Relaxed structures from a DFT study of Co on Si's site in Si2ON2 (Cmc21)

They can include metastable forms and reference structures, such as a clean host or a free molecule. Learned potentials proposed many of the starting structures, and made any amorphous part.

A periodic cell (CoN32O16Si31, charge +3, net moment 4 μB), relaxed in HSE06:
80
Lattice="8.8846 -5.5009 0 -8.8846 -5.5009 0 0 -5.5009 -9.712" pbc="T T T"
O 4.468 -12.409 -9.687
Si 7.257 -10.076 -9.691
Si 1.497 -10.103 -9.604
O -0.045 -9.751 -9.572
O -4.478 -12.48 -9.476
O -0.119 -15.065 -9.311
N -2.628 -14.387 -8.966
N -1.965 -11.626 -8.976
N 6.937 -11.611 -8.976
N -2.538 -8.86 -9
N 1.943 -11.632 -8.924
N 2.434 -8.838 -8.891
N -6.431 -10.199 -8.829
N -6.653 -11.426 -8.715
Si 1.567 -11.907 -7.27
Si -1.581 -11.792 -7.302
Si -2.863 -9.049 -7.322
Si 6.007 -9.037 -7.272
Si -1.602 -6.29 -7.311
O -4.453 -9.47 -7.175
Si 2.886 -9.131 -7.228
O -0.009 -6.7 -7.193
O -0.013 -12.162 -7.093
Si -6.041 -9.314 -7.148
Si 1.544 -6.406 -7.063
O 4.449 -9.414 -7.008
N -1.917 -10.266 -6.558
N -6.461 -7.75 -6.59
N -2.53 -7.536 -6.563
N -2.524 -13.016 -6.542
N 1.987 -10.409 -6.52
N 6.978 -10.277 -6.544
N 2.484 -7.647 -6.448
N 1.935 -4.947 -6.314
Si 1.597 -10.238 -4.857
Si -1.527 -10.124 -4.882
Si -6.051 -7.549 -4.887
Si -2.9 -7.419 -4.886
Si 6.035 -7.357 -4.863
Si -1.61 -4.651 -4.857
Si 2.927 -7.466 -4.803
O -4.496 -7.208 -4.673
Si 1.513 -4.753 -4.693
O 0.054 -9.818 -4.614
O 4.457 -7.033 -4.567
O -0.038 -4.418 -4.485
N 1.905 -11.804 -4.171
N -1.904 -11.627 -4.12
N 2.597 -9.009 -4.125
N -2.459 -8.896 -4.111
N 6.391 -8.876 -4.128
N -2.038 -6.149 -4.115
N -6.407 -9.025 -4.007
N 1.91 -6.294 -4.016
Si 3 -9.163 -2.495
Si -7.313 -6.447 -2.5
Si 7.361 -6.261 -2.452
Si -2.8 -3.497 -2.456
Si -2.817 -9.05 -2.443
Si 1.435 -6.497 -2.424
Si -1.682 -6.286 -2.448
Si 2.963 -3.684 -2.379
O 0.024 -12.144 -2.163
O -4.37 -9.467 -2.15
O 4.523 -9.287 -2.115
O -0.109 -6.646 -2.137
N 2.052 -10.426 -1.849
N -1.854 -10.249 -1.677
N -2.571 -7.527 -1.678
N 6.454 -7.504 -1.709
N -1.958 -4.775 -1.701
N 2.318 -7.76 -1.559
N -6.442 -7.688 -1.644
N 2.222 -5.117 -1.476
Co 1.285 -9.395 -0.6
Si 2.998 -6.604 -0.441
Si -2.818 -1.845 -0.061
Si -2.897 -7.367 -0.002
Si -1.631 -4.623 -0.035
Si 2.91 -1.933 -0.032

A periodic cell (CoN32O16Si31, charge +2, net moment 3 μB), relaxed in HSE06:
80
Lattice="8.8846 -5.5009 0 -8.8846 -5.5009 0 0 -5.5009 -9.712" pbc="T T T"
Si -2.893 -12.894 -9.707
Si -1.546 -10.193 -9.703
Si 7.172 -10.15 -9.683
O 4.498 -12.612 -9.53
O -4.472 -12.496 -9.494
O 0.024 -9.867 -9.445
O -0.159 -15.231 -9.314
N 1.967 -11.706 -8.962
N 2.528 -8.969 -8.971
N -2.64 -14.422 -8.943
N 2.586 -14.376 -8.92
N -6.933 -11.742 -8.943
N -1.942 -11.69 -8.942
N 6.927 -11.676 -8.947
N -2.457 -8.941 -8.949
Si -1.555 -11.845 -7.273
Si 1.575 -11.849 -7.281
Si -2.81 -9.089 -7.276
Si 2.872 -9.097 -7.277
Si -1.594 -6.318 -7.277
Si -5.948 -9.088 -7.207
Si 5.983 -9.068 -7.247
Si 1.554 -6.347 -7.226
O 0.017 -12.205 -7.063
O -4.395 -9.454 -7.076
O -0.009 -6.654 -7.087
O 4.423 -9.407 -6.964
N -2.497 -13.065 -6.511
N 2.531 -13.076 -6.536
N -6.916 -10.329 -6.542
N -1.892 -10.325 -6.518
N 1.924 -10.328 -6.549
N 6.928 -10.316 -6.526
N -2.489 -7.575 -6.522
N 2.503 -7.578 -6.533
Si 1.568 -10.184 -4.877
Si -5.985 -7.44 -4.867
Si 2.902 -7.412 -4.87
Si -1.568 -4.674 -4.856
Si 1.569 -4.679 -4.861
Si -1.548 -10.164 -4.842
Si -2.856 -7.424 -4.848
Si 6.037 -7.415 -4.837
O 0.023 -9.832 -4.566
O -4.431 -7.105 -4.6
O 4.46 -7.093 -4.588
O 0.009 -4.355 -4.633
N 1.925 -11.721 -4.157
N -1.919 -11.674 -4.085
N -6.378 -8.948 -4.115
N -2.486 -8.931 -4.091
N 2.538 -8.947 -4.142
N 6.411 -8.928 -4.093
N -1.938 -6.18 -4.097
N 1.948 -6.193 -4.117
Si 2.991 -9.028 -2.511
Si -7.312 -6.417 -2.512
Si 1.556 -6.353 -2.453
Si 2.879 -3.623 -2.453
Si -2.877 -9.064 -2.427
Si -1.561 -6.345 -2.428
Si 7.31 -6.298 -2.415
Si -2.792 -3.588 -2.422
O -4.446 -9.395 -2.177
O 0.006 -6.709 -2.189
O 0.023 -12.009 -2.128
O 4.502 -9.398 -2.147
N 2.079 -10.37 -1.799
N -6.414 -7.603 -1.684
N -2.508 -7.563 -1.66
N 2.508 -7.597 -1.692
N 6.468 -7.588 -1.665
N 1.948 -4.851 -1.688
N -1.899 -4.836 -1.664
N -1.985 -10.313 -1.649
Co 1.423 -10.086 -0.116
Si 2.94 -7.348 -0.047
Si 1.571 -4.698 -0.019
Si 2.912 -1.994 -0.033
Si -2.805 -1.947 -0.005

A periodic cell (CoN32O16Si31, charge +1, net moment 6 μB), relaxed in HSE06:
80
Lattice="8.8846 -5.5009 0 -8.8846 -5.5009 0 0 -5.5009 -9.712" pbc="T T T"
Si -2.896 -12.901 -9.71
Si -1.549 -10.192 -9.71
Si 7.192 -10.153 -9.677
O 4.496 -12.596 -9.522
O -4.466 -12.508 -9.487
O 0.023 -9.873 -9.455
O -0.169 -15.266 -9.27
N -2.646 -14.428 -8.952
N 1.971 -11.71 -8.961
N 2.532 -8.963 -8.969
N -2.459 -8.939 -8.954
N 2.591 -14.378 -8.921
N -6.919 -11.736 -8.941
N -1.942 -11.692 -8.948
N 6.92 -11.682 -8.945
Si -1.558 -11.84 -7.278
Si 1.578 -11.841 -7.282
Si -2.821 -9.086 -7.282
Si 2.872 -9.093 -7.278
Si 5.985 -9.071 -7.258
Si -1.586 -6.318 -7.28
Si -5.968 -9.077 -7.218
Si 1.564 -6.338 -7.24
O 0.014 -12.184 -7.063
O -4.406 -9.43 -7.074
O -0.004 -6.65 -7.079
O 4.426 -9.403 -6.966
N -2.489 -13.069 -6.518
N 2.515 -13.072 -6.524
N -6.914 -10.325 -6.533
N -1.909 -10.325 -6.52
N 1.931 -10.326 -6.543
N 6.927 -10.317 -6.526
N -2.482 -7.577 -6.521
N 2.501 -7.576 -6.536
Si 1.582 -10.178 -4.864
Si -5.996 -7.436 -4.856
Si 2.903 -7.421 -4.869
Si -1.568 -4.672 -4.858
Si 1.576 -4.686 -4.855
Si -1.545 -10.168 -4.845
Si -2.856 -7.423 -4.849
Si 6.039 -7.412 -4.844
O 0.024 -9.834 -4.591
O -4.431 -7.113 -4.608
O 4.464 -7.082 -4.612
O 0.01 -4.363 -4.634
N -1.919 -11.675 -4.087
N 1.938 -11.711 -4.141
N -6.378 -8.949 -4.112
N -2.478 -8.93 -4.093
N 2.544 -8.941 -4.14
N 6.415 -8.924 -4.098
N -1.943 -6.177 -4.096
N 1.953 -6.198 -4.114
Si 2.937 -9.068 -2.481
Si -7.296 -6.363 -2.475
Si -2.869 -9.076 -2.427
Si 1.568 -6.353 -2.447
Si -1.564 -6.34 -2.426
Si 7.331 -6.31 -2.415
Si -2.819 -3.58 -2.428
Si 2.877 -3.613 -2.445
O 0.025 -12.092 -2.154
O -4.44 -9.408 -2.188
O 4.488 -9.379 -2.174
O 0.006 -6.688 -2.194
N 2.032 -10.351 -1.784
N -1.961 -10.315 -1.651
N -6.401 -7.604 -1.689
N -2.505 -7.568 -1.665
N 2.509 -7.59 -1.692
N 6.453 -7.584 -1.671
N 1.954 -4.85 -1.681
N -1.916 -4.83 -1.668
Co 1.448 -10.127 -0.094
Si 2.94 -7.365 -0.05
Si 1.581 -4.697 -0.013
Si 2.905 -1.977 -0.038
Si -2.816 -1.941 -0.011

A periodic cell (CoN32O16Si31, net moment 5 μB), relaxed in HSE06:
80
Lattice="8.8846 -5.5009 0 -8.8846 -5.5009 0 0 -5.5009 -9.712" pbc="T T T"
Si -1.575 -10.174 -9.705
Si 7.247 -10.144 -9.693
O -4.469 -12.548 -9.501
O 4.465 -12.536 -9.53
O 0.001 -9.858 -9.467
O -0.13 -15.209 -9.369
N -2.618 -14.431 -8.956
N -1.96 -11.681 -8.951
N 1.944 -11.696 -8.96
N 6.927 -11.674 -8.952
N 2.517 -8.965 -8.962
N 2.622 -14.391 -8.919
N -6.945 -11.753 -8.935
N -2.498 -8.926 -8.949
Si 1.573 -11.851 -7.287
Si -1.566 -11.834 -7.283
Si -5.964 -9.08 -7.259
Si -2.844 -9.074 -7.27
Si 2.855 -9.092 -7.278
Si 5.981 -9.07 -7.272
Si -1.578 -6.309 -7.287
Si 1.567 -6.332 -7.261
O 0.002 -12.176 -7.052
O -4.403 -9.409 -6.973
O 4.419 -9.395 -6.981
O -0.007 -6.628 -7.045
N -2.499 -13.064 -6.525
N 2.505 -13.078 -6.522
N -6.904 -10.33 -6.529
N -1.912 -10.317 -6.527
N 1.93 -10.335 -6.536
N 6.917 -10.311 -6.527
N -2.478 -7.563 -6.522
N 2.478 -7.584 -6.525
Si -1.558 -10.168 -4.851
Si 1.577 -10.186 -4.86
Si -6.006 -7.44 -4.859
Si -2.864 -7.419 -4.854
Si 2.879 -7.428 -4.864
Si 6.021 -7.415 -4.853
Si -1.573 -4.668 -4.861
Si 1.579 -4.686 -4.863
O 0.013 -9.853 -4.594
O -4.439 -7.114 -4.609
O 4.447 -7.1 -4.617
O 0.006 -4.368 -4.639
N -1.952 -11.67 -4.096
N 1.935 -11.711 -4.129
N -6.391 -8.946 -4.103
N -2.479 -8.923 -4.096
N 2.517 -8.941 -4.124
N 6.411 -8.919 -4.096
N -1.959 -6.168 -4.095
N 1.952 -6.192 -4.102
Si 2.901 -9.072 -2.458
Si -7.322 -6.364 -2.464
Si -2.873 -9.074 -2.429
Si -1.576 -6.329 -2.426
Si 1.568 -6.347 -2.434
Si 7.307 -6.316 -2.423
Si -2.846 -3.573 -2.427
Si 2.865 -3.6 -2.436
O -0.005 -12.138 -2.194
O -4.446 -9.395 -2.197
O 4.464 -9.386 -2.192
O -0.005 -6.657 -2.201
N 1.985 -10.351 -1.774
N -1.971 -10.32 -1.663
N -6.416 -7.598 -1.679
N -2.501 -7.568 -1.667
N 2.488 -7.59 -1.675
N 6.417 -7.576 -1.668
N -1.943 -4.823 -1.665
N 1.95 -4.842 -1.674
Si -2.898 -7.409 0.001
Si 2.901 -7.405 -0.008
Si 1.569 -4.692 -0.003
Co -7.329 -4.641 -0.027
Si 2.873 -1.961 -0.017
Si -2.859 -1.915 -0.004

A periodic cell (CoN32O16Si31, charge +1, net moment 4 μB), relaxed in DD-RSH-CAM:
80
Lattice="8.8846 -5.5009 0 -8.8846 -5.5009 0 0 -5.5009 -9.712" pbc="T T T"
Co -7.487 -10.242 -9.662
Si -1.559 -10.202 -9.702
Si 1.583 -10.199 -9.711
Si 7.167 -10.13 -9.698
Si 2.869 -7.472 -9.705
O 4.5 -12.67 -9.553
O -4.47 -12.584 -9.562
O -0.212 -15.138 -9.49
O 0.017 -9.942 -9.49
N 2.573 -14.355 -8.892
N -1.985 -11.685 -8.937
N 1.991 -11.702 -8.947
N 6.91 -11.659 -8.94
N 2.511 -8.976 -8.95
N -2.422 -8.925 -8.94
N 6.232 -8.923 -8.936
N 1.985 -6.274 -8.898
Si -1.571 -11.834 -7.278
Si 1.574 -11.84 -7.279
Si -2.806 -9.068 -7.278
Si 2.858 -9.087 -7.27
Si 5.969 -9.059 -7.255
Si -1.578 -6.295 -7.276
Si 1.577 -6.344 -7.254
Si -5.95 -9.079 -7.19
O 0.006 -12.125 -7.092
O -4.389 -9.363 -7.089
O -0.003 -6.545 -7.055
O 4.412 -9.34 -6.975
N -2.474 -13.071 -6.506
N 2.48 -13.086 -6.513
N -6.88 -10.335 -6.512
N -1.935 -10.328 -6.513
N 1.959 -10.344 -6.528
N 6.885 -10.314 -6.515
N -2.449 -7.57 -6.516
N 2.444 -7.601 -6.5
Si 1.57 -10.193 -4.871
Si -6.005 -7.448 -4.856
Si -2.856 -7.427 -4.856
Si 2.875 -7.43 -4.863
Si -1.581 -4.68 -4.858
Si 1.567 -4.69 -4.853
Si -1.566 -10.178 -4.846
Si 6.022 -7.428 -4.844
O -4.438 -7.177 -4.65
O -0.002 -4.421 -4.661
O 0.01 -9.914 -4.614
O 4.443 -7.169 -4.628
N -1.976 -11.67 -4.083
N 1.96 -11.707 -4.133
N -6.43 -8.933 -4.092
N -2.456 -8.919 -4.091
N 2.479 -8.936 -4.108
N 6.433 -8.921 -4.081
N -1.982 -6.169 -4.084
N 1.976 -6.184 -4.094
Si 2.954 -9.019 -2.488
Si -7.323 -6.401 -2.498
Si -2.883 -9.057 -2.437
Si -1.573 -6.334 -2.426
Si 1.566 -6.326 -2.439
Si 7.285 -6.292 -2.421
Si -2.813 -3.578 -2.419
Si 2.858 -3.589 -2.436
O 0 -11.972 -2.201
O -4.458 -9.317 -2.237
O 4.481 -9.349 -2.186
O 0.004 -6.614 -2.225
N 2.059 -10.36 -1.774
N -2.055 -10.331 -1.653
N -6.449 -7.593 -1.662
N -2.471 -7.578 -1.657
N 2.48 -7.587 -1.674
N 6.476 -7.592 -1.657
N -1.953 -4.84 -1.652
N 1.983 -4.846 -1.66
Si -2.904 -7.413 -0.001
Si 2.939 -7.352 -0.037
Si -2.799 -1.937 0.001

A periodic cell (CoN32O16Si31, net moment 5 μB), relaxed in DD-RSH-CAM:
80
Lattice="8.8846 -5.5009 0 -8.8846 -5.5009 0 0 -5.5009 -9.712" pbc="T T T"
Si -2.904 -12.912 -9.705
Si 2.907 -12.931 -9.703
Si -1.577 -10.185 -9.701
Si 7.186 -10.148 -9.679
O 4.473 -12.59 -9.57
O -4.483 -12.574 -9.524
O 0.003 -9.925 -9.499
O -0.21 -15.247 -9.358
N 1.983 -11.685 -8.95
N -2.645 -14.422 -8.942
N 2.6 -14.376 -8.898
N -6.897 -11.743 -8.917
N -1.993 -11.677 -8.936
N 6.874 -11.67 -8.936
N 2.48 -8.952 -8.95
N -2.464 -8.925 -8.936
Si -1.567 -11.827 -7.278
Si 1.58 -11.846 -7.29
Si -5.962 -9.056 -7.274
Si -2.836 -9.067 -7.263
Si 2.846 -9.089 -7.268
Si 5.974 -9.058 -7.261
Si -1.591 -6.301 -7.291
Si 1.575 -6.322 -7.209
O 0.004 -12.116 -7.091
O 0.001 -6.568 -7.13
O -4.397 -9.338 -6.99
O 4.41 -9.332 -7.005
N -2.467 -13.072 -6.509
N 2.478 -13.081 -6.506
N -6.86 -10.338 -6.515
N -1.939 -10.326 -6.511
N 1.955 -10.341 -6.525
N 6.886 -10.318 -6.516
N -2.432 -7.572 -6.503
N 2.45 -7.591 -6.504
Si 1.587 -10.196 -4.854
Si -6.006 -7.454 -4.859
Si 2.889 -7.444 -4.852
Si -1.569 -4.68 -4.859
Si 1.595 -4.699 -4.858
Si -1.556 -10.178 -4.844
Si -2.854 -7.431 -4.846
Si 6.037 -7.423 -4.844
O 0.016 -4.446 -4.684
O 0.018 -9.913 -4.627
O -4.432 -7.184 -4.64
O 4.458 -7.163 -4.647
N -1.971 -11.665 -4.079
N 1.966 -11.716 -4.132
N -6.419 -8.947 -4.09
N -2.446 -8.921 -4.078
N 2.503 -8.939 -4.119
N 6.461 -8.913 -4.085
N -1.981 -6.165 -4.081
N 1.99 -6.194 -4.086
Si 2.906 -9.086 -2.459
Si -7.301 -6.333 -2.469
Si -2.876 -9.066 -2.423
Si 1.578 -6.357 -2.424
Si -1.576 -6.323 -2.419
Si 7.312 -6.306 -2.413
Si -2.829 -3.564 -2.426
Si 2.852 -3.6 -2.436
O 0.006 -12.055 -2.216
O -4.455 -9.317 -2.222
O 4.483 -9.309 -2.241
O -0.002 -6.608 -2.227
N 2.04 -10.365 -1.798
N -6.461 -7.616 -1.667
N 2.457 -7.614 -1.655
N 6.468 -7.587 -1.651
N 1.98 -4.859 -1.662
N -1.966 -4.83 -1.651
N -2.025 -10.331 -1.646
N -2.477 -7.571 -1.649
Co 1.452 -10.045 -0.097
Si 1.573 -4.71 0
Si 2.886 -2.004 -0.041
Si -2.857 -1.93 -0.002

A periodic cell (CoN32O16Si31, charge +1), relaxed in HSE06:
80
Lattice="8.8846 -5.5009 0 -8.8846 -5.5009 0 0 -5.5009 -9.712" pbc="T T T"
Co -7.352 -10.135 -9.687
O -4.432 -12.589 -9.486
O 4.464 -12.618 -9.484
O 0.009 -9.867 -9.479
O -0.065 -15.22 -9.419
N 2.591 -14.452 -8.964
N -2.518 -14.429 -8.956
N -6.924 -11.682 -8.975
N -1.941 -11.685 -8.952
N 1.965 -11.687 -8.955
N 6.942 -11.685 -8.963
N -2.473 -8.938 -8.952
N 2.481 -8.914 -8.954
Si -1.557 -11.836 -7.282
Si 1.584 -11.833 -7.281
Si -2.834 -9.085 -7.28
Si 2.867 -9.078 -7.28
Si 6.013 -9.074 -7.274
Si -1.58 -6.322 -7.287
Si 1.569 -6.327 -7.264
Si -5.973 -9.1 -7.246
O 0.016 -12.16 -7.054
O 4.439 -9.385 -7.052
O 0.001 -6.632 -7.08
O -4.41 -9.416 -7.038
N -2.481 -13.074 -6.526
N 2.505 -13.085 -6.533
N -6.919 -10.329 -6.528
N -1.922 -10.328 -6.526
N 1.962 -10.329 -6.523
N 6.929 -10.323 -6.53
N -2.475 -7.575 -6.53
N 2.482 -7.573 -6.525
Si -1.559 -10.181 -4.854
Si 1.583 -10.179 -4.852
Si -5.995 -7.428 -4.856
Si -2.851 -7.427 -4.859
Si 2.876 -7.425 -4.853
Si 6.024 -7.428 -4.856
Si -1.57 -4.675 -4.86
Si 1.576 -4.676 -4.852
O 0.014 -9.875 -4.602
O -4.427 -7.117 -4.624
O 4.448 -7.119 -4.623
O 0.006 -4.36 -4.636
N -1.949 -11.684 -4.099
N 1.974 -11.682 -4.086
N -6.387 -8.934 -4.105
N -2.472 -8.932 -4.104
N 2.494 -8.934 -4.089
N 6.404 -8.933 -4.098
N -1.942 -6.181 -4.103
N 1.96 -6.182 -4.1
Si -2.859 -9.075 -2.44
Si 2.906 -9.065 -2.43
Si -7.313 -6.373 -2.429
Si -1.566 -6.332 -2.434
Si 1.571 -6.331 -2.434
Si 7.31 -6.331 -2.434
Si -2.845 -3.584 -2.43
Si 2.884 -3.602 -2.441
O 0.002 -12.131 -2.179
O -4.429 -9.398 -2.197
O 4.462 -9.388 -2.177
O 0.006 -6.65 -2.192
N 2.013 -10.362 -1.661
N -1.951 -10.326 -1.675
N -6.391 -7.599 -1.678
N -2.481 -7.576 -1.674
N 2.484 -7.582 -1.67
N 6.414 -7.581 -1.671
N -1.943 -4.831 -1.671
N 1.97 -4.836 -1.669
Si -2.856 -7.413 -0.008
Si 2.897 -7.393 -0.023
Si -1.563 -4.683 -0.003
Si 1.576 -4.677 -0.004
Si 7.247 -4.678 -0.006
Si -2.844 -1.941 -0.005
Si 2.905 -1.943 -0.031

A periodic cell (CoN32O16Si31, charge -1, atomic moments summing to 3.6 μB), relaxed in HSE06:
80
Lattice="8.8846 -5.5009 0 -8.8846 -5.5009 0 0 -5.5009 -9.712" pbc="T T T"
Si 2.928 -12.93 -9.71
Si -1.574 -10.178 -9.703
Si 1.589 -10.203 -9.706
Co -7.378 -10.117 -9.698
Si 7.247 -10.122 -9.695
O -4.477 -12.55 -9.527
O 4.488 -12.487 -9.539
O 0.007 -9.885 -9.474
O -0.174 -15.081 -9.414
N -1.973 -11.685 -8.952
N 1.964 -11.706 -8.958
N 6.959 -11.666 -8.953
N 2.53 -8.975 -8.963
N 6.221 -8.94 -8.959
N -6.189 -8.894 -8.919
N -2.486 -8.919 -8.947
N 1.908 -6.283 -8.932
Si 1.587 -11.861 -7.289
Si -1.563 -11.835 -7.289
Si -5.955 -9.083 -7.276
Si -2.841 -9.07 -7.267
Si 2.843 -9.09 -7.277
Si 5.965 -9.066 -7.273
Si -1.563 -6.298 -7.282
Si 1.575 -6.334 -7.291
O 0.006 -12.171 -7.066
O 4.409 -9.383 -6.962
O -0.004 -6.592 -6.982
O -4.39 -9.398 -6.937
N -2.494 -13.065 -6.526
N 2.503 -13.089 -6.514
N -6.885 -10.337 -6.529
N -1.907 -10.317 -6.532
N 1.936 -10.345 -6.532
N 6.899 -10.305 -6.526
N -2.467 -7.557 -6.525
N 2.458 -7.593 -6.516
Si -1.552 -10.174 -4.855
Si 1.592 -10.198 -4.851
Si -6.015 -7.449 -4.856
Si -2.86 -7.423 -4.857
Si 2.87 -7.442 -4.865
Si 6.019 -7.417 -4.855
Si -1.574 -4.668 -4.863
Si 1.588 -4.696 -4.871
O 0.007 -4.381 -4.651
O 0.018 -9.872 -4.607
O -4.437 -7.137 -4.614
O 4.444 -7.109 -4.632
N -1.963 -11.669 -4.097
N 1.939 -11.724 -4.128
N -6.398 -8.953 -4.099
N -2.462 -8.923 -4.099
N 2.519 -8.945 -4.121
N 6.418 -8.917 -4.093
N -1.965 -6.168 -4.093
N 1.959 -6.197 -4.098
Si -2.87 -9.079 -2.434
Si 2.866 -9.101 -2.437
Si 1.586 -6.351 -2.425
Si -7.316 -6.337 -2.446
Si -1.574 -6.33 -2.424
Si 7.311 -6.323 -2.425
Si -2.859 -3.575 -2.425
Si 2.857 -3.59 -2.429
O -0.01 -12.167 -2.225
O -4.446 -9.385 -2.218
O 4.456 -9.383 -2.205
O 0.002 -6.641 -2.207
N 1.933 -10.337 -1.795
N -1.989 -10.334 -1.663
N -6.424 -7.6 -1.676
N -2.49 -7.576 -1.667
N 2.505 -7.587 -1.672
N 6.422 -7.582 -1.665
N -1.951 -4.825 -1.662
N 1.96 -4.846 -1.668
Si -2.917 -7.415 -0.002
Si -2.846 -1.901 0
Si 2.839 -1.936 -0.002

A periodic cell (CoN32O16Si31, charge -2, atomic moments summing to 2.8 μB), relaxed in HSE06:
80
Lattice="8.8846 -5.5009 0 -8.8846 -5.5009 0 0 -5.5009 -9.712" pbc="T T T"
Si -2.956 -12.908 -9.708
Si -1.577 -10.173 -9.696
Si 1.598 -10.218 -9.708
Si 7.251 -10.089 -9.66
Si -2.845 -7.383 -9.706
Si 2.797 -7.439 -9.709
O 4.496 -12.443 -9.566
O -4.511 -12.525 -9.538
O 0.01 -9.898 -9.471
O -0.234 -15.004 -9.285
N 1.96 -11.721 -8.966
N 2.56 -9.011 -8.972
N 6.146 -8.938 -8.96
N -1.994 -11.679 -8.948
N 6.959 -11.656 -8.94
N -6.114 -8.891 -8.93
N -2.485 -8.908 -8.941
N 1.816 -6.369 -8.934
Si 1.593 -11.878 -7.298
Si -1.563 -11.834 -7.29
Si -5.94 -9.097 -7.307
Si -2.841 -9.064 -7.259
Si 2.836 -9.096 -7.28
Si 5.946 -9.059 -7.27
Si -1.557 -6.284 -7.273
Si 1.564 -6.343 -7.312
O 0.004 -12.17 -7.073
O -4.377 -9.401 -6.901
O 4.399 -9.379 -6.927
O -0.012 -6.573 -6.917
N -2.494 -13.059 -6.522
N 2.503 -13.107 -6.522
N -6.865 -10.351 -6.539
N 1.936 -10.36 -6.539
N -1.898 -10.312 -6.53
N 6.88 -10.297 -6.517
N -2.463 -7.551 -6.519
N 2.447 -7.604 -6.518
Si -1.539 -10.167 -4.852
Si -6.018 -7.468 -4.869
Si 2.874 -7.451 -4.876
Si -2.859 -7.42 -4.853
Si -1.57 -4.662 -4.863
Si 1.598 -4.711 -4.889
Si 1.609 -10.211 -4.85
Si 6.024 -7.405 -4.85
O 0.015 -4.389 -4.662
O 0.031 -9.869 -4.617
O -4.438 -7.149 -4.616
O 4.449 -7.1 -4.639
N 1.93 -11.751 -4.154
N -1.964 -11.655 -4.087
N -6.389 -8.972 -4.107
N 2.548 -8.955 -4.141
N -2.444 -8.914 -4.09
N 6.439 -8.902 -4.088
N -1.974 -6.157 -4.085
N 1.959 -6.209 -4.105
Si -7.301 -6.33 -2.456
Si -2.861 -9.079 -2.423
Si 2.868 -9.114 -2.443
Si 1.593 -6.36 -2.431
Si -1.577 -6.326 -2.416
Si 7.329 -6.31 -2.412
Si -2.847 -3.56 -2.42
Si 2.858 -3.596 -2.433
O 0 -12.185 -2.248
O -4.439 -9.396 -2.23
O 4.473 -9.362 -2.217
O 0 -6.64 -2.216
N 1.942 -10.34 -1.866
N -6.425 -7.614 -1.687
N -2.503 -7.567 -1.66
N 2.521 -7.583 -1.687
N 6.439 -7.572 -1.656
N 1.958 -4.852 -1.674
N -1.945 -4.817 -1.657
N -1.972 -10.322 -1.645
Si 2.941 -7.446 -0.002
Co -7.414 -4.607 0

A periodic cell (CoN32O16Si31, charge -3, atomic moments summing to 2.1 μB), relaxed in HSE06:
80
Lattice="8.8846 -5.5009 0 -8.8846 -5.5009 0 0 -5.5009 -9.712" pbc="T T T"
Si 2.832 -12.983 -9.699
Si 2.834 -7.416 -9.701
Si 7.528 -10.173 -9.609
O -4.441 -12.638 -9.519
O 4.411 -12.58 -9.534
O -0.001 -9.859 -9.527
N -2.453 -14.417 -8.977
N -1.966 -11.664 -8.971
N 1.928 -11.687 -8.971
N 6.907 -11.708 -9.012
N 2.54 -8.988 -8.985
N -2.505 -8.919 -8.985
N 2.461 -14.391 -8.926
N 1.892 -6.323 -8.927
O 8.556 -10.197 -8.255
Si -1.352 -6.132 -7.402
Si -1.585 -11.79 -7.299
Si 1.587 -11.844 -7.298
Si -6.021 -9.083 -7.34
Si 2.889 -9.076 -7.307
Si 6.05 -9.061 -7.306
Si -2.843 -8.98 -7.294
Si 1.594 -6.342 -7.309
O -0.008 -12.081 -7.06
O 4.469 -9.36 -7.094
O -4.415 -9.301 -7.041
O 0.065 -6.751 -6.843
N -2.399 -7.489 -6.577
N 2.459 -13.093 -6.516
N -2.479 -13.043 -6.531
N -6.836 -10.362 -6.508
N -1.963 -10.284 -6.546
N 2.003 -10.341 -6.54
N 6.835 -10.32 -6.464
N 2.535 -7.592 -6.522
Si -1.556 -10.15 -4.879
Si 1.617 -10.196 -4.864
Si -5.999 -7.447 -4.878
Si -2.817 -7.392 -4.928
Si 2.883 -7.441 -4.87
Si 6.032 -7.403 -4.86
Si -1.576 -4.662 -4.858
Si 1.605 -4.693 -4.881
O 0.03 -9.886 -4.677
O -4.413 -7.136 -4.674
O 4.458 -7.101 -4.614
O 0.017 -4.373 -4.647
N 1.967 -11.719 -4.136
N -1.961 -11.646 -4.109
N -6.375 -8.949 -4.103
N -2.436 -8.891 -4.114
N 2.521 -8.939 -4.125
N 6.416 -8.903 -4.092
N -1.961 -6.154 -4.085
N 1.969 -6.194 -4.101
Si -7.328 -6.323 -2.45
Si -2.813 -9.081 -2.431
Si 2.8 -9.112 -2.419
Si -1.579 -6.306 -2.431
Si 1.598 -6.328 -2.434
Si 7.312 -6.308 -2.424
Si -2.906 -3.558 -2.437
Si 2.891 -3.563 -2.434
O -0.018 -12.259 -2.282
O -4.408 -9.371 -2.231
O 4.411 -9.398 -2.215
O 0.004 -6.581 -2.204
N 1.805 -10.302 -1.839
N -1.912 -10.311 -1.667
N -6.389 -7.573 -1.686
N -2.466 -7.561 -1.678
N 2.478 -7.574 -1.684
N 6.355 -7.554 -1.699
N -1.98 -4.804 -1.679
N 1.984 -4.822 -1.683
Co 1.068 -10.158 -0.037
Si -2.868 -7.44 -0.01
Si -1.589 -4.654 -0.012
Si 1.589 -4.686 -0.011
Si -2.906 -1.902 -0.022
